Computed properties of ZrIrAs (P-62m)

The starting structure is a calculated one from the Alexandria database (agm002136570).

How was it computed?
PBEsol: plane-wave DFT (our DFT code), gave the structure
HSE06: hybrid DFT (our DFT code), at the PBEsol geometry
PET-MAD-S 1.6: machine-learned potential, relaxed for itself
r2SCAN: meta-GGA DFT (VASP), at the PBEsol geometry

Computing times, on virtual CPUs of a shared AMD EPYC server
Method | k-points | One run
PBEsol (our DFT code) | 6×6×8 | 56 s on 1 CPU
r2SCAN (VASP) | 6×6×8 | not given
OFR2 (VASP) | 6×6×8 | not given
SCAN+rVV10 (VASP) | 6×6×8 | not given
HSE06 (our DFT code) | 6×6×8 | 80 s on 8 CPUs
PET-MAD-S 1.6 | n/a | under 1 s on 1 CPU
One run is the wall time to compute the 9-atom cell from scratch, at fixed geometry with those k-points, plus any analysis of its bands, orbitals and charges, which differs between methods.

HSE06 tends to make a metal's bands too wide and its moments too large, so a GGA is often nearer to measurement. The density of states is a broadened average over interpolated bands, and can be 20% or more from the value at the Fermi level itself.

Where are the atoms?
The crystal is hexagonal, P-62m (No. 189), with a = 6.559 Å, c = 3.960 Å. Its sites are As 1a (0, 0, 0), 2d (1/3, 2/3, 1/2); Zr 3f (0, 0.5870, 0); Ir 3g (0, 0.2529, 1/2).

What does the calculation predict?
Property | Method and value
Formation energy (eV/atom) | PBEsol gives −0.888, PET-MAD-S 1.6 gives −0.912
Volume per atom (Å³) | PBEsol gives 16.39, PET-MAD-S 1.6 gives 16.61
Bulk modulus (GPa) | PBEsol gives 207, PET-MAD-S 1.6 gives 169
Density of states at E_F (states/eV per atom) | PBEsol gives 0.70, HSE06 gives 0.47, r2SCAN gives 0.63
Shear modulus (GPa) | PBEsol gives 71, PET-MAD-S 1.6 gives 62
Debye temperature from elasticity (K) | PBEsol gives 319, PET-MAD-S 1.6 gives 298
Highest phonon at Γ (cm⁻¹) | PBEsol gives 259, PET-MAD-S 1.6 gives 241

It has no band gap in PBEsol, and the states at the Fermi level are mainly Ir d and Zr d. It has none in HSE06 either.

What is known of its stability?
At 0 K, PBEsol finds no imaginary vibration at the zone centre.